Computed properties of SrLa3Al8 (P3m1)

The starting structure is a calculated one from the Alexandria database (agm005993467).

The geometry is from r2SCAN (our DFT code, 500 eV cutoff) under symmetry constraints. Values from PBEsol (our DFT code) follow a separate relaxation.

Computing times, on virtual CPUs of a shared AMD EPYC server
Method | k-points | One run
r2SCAN (our DFT code) | 7×7×4 | 90 s on 1 CPU
PBEsol (our DFT code) | 7×7×4 | 40 s on 1 CPU
TM (VASP) | 7×7×4 | not given
r2SCAN+SOC (our DFT code) | 7×7×4 | 76 s on 2 CPUs
HSE06 (our DFT code) | 7×7×4 | 75 s on 6 CPUs
HSEsol (our DFT code) | 7×7×4 | 69 s on 6 CPUs
One run is the wall time to compute the 12-atom cell from scratch, at fixed geometry with those k-points, plus any analysis of its bands, orbitals and charges, which differs between methods.

The resistivity is only the part that phonons cause in a perfect, ordered crystal, by the Boltzmann equation with harmonic phonons and no thermal expansion. In tests, half of 74 compounds measured 1.1 to 2 times r2SCAN's value, or 1.2 to 2.1 times PBEsol's, in part from their defects. A quarter measured more, carbides often several times as much, and a few about a third less than was computed. The mean over directions is the inverse of the mean conductivity, and is near a polycrystal's value.

The crystal is trigonal (P3m1). Its primitive cell in POSCAR format:
SrLa3Al8
1.0
5.7813 0 0
-2.8907 5.0068 0
0 0 9.4208
Al Sr La
8 1 3
Direct
0.6667 0.3333 0.4311
0.6667 0.3333 0.9337
0.4956 0.5044 0.1862
0.4956 0.9913 0.1862
0.0087 0.5044 0.1862
0.8365 0.1635 0.6802
0.8365 0.673 0.6802
0.327 0.1635 0.6802
0 0 0.0003
0 0 0.3645
0.3333 0.6667 0.5059
0.3333 0.6667 0.8646

Property | r2SCAN | PBEsol
Formation energy (eV/atom) | −0.452 | −0.421
Volume per atom (Å³) | 22.72 | 22.12
Resistivity from phonons at 300 K (mean over directions), in μΩ cm | 67.0 | 66.1
Bulk modulus (GPa) | n/a | 65

It has no band gap in r2SCAN, and the states at the Fermi level are mainly Al p and La d. It has none in HSE06 or HSEsol either.

At 0 K, r2SCAN finds no imaginary vibration in a supercell of 96 atoms.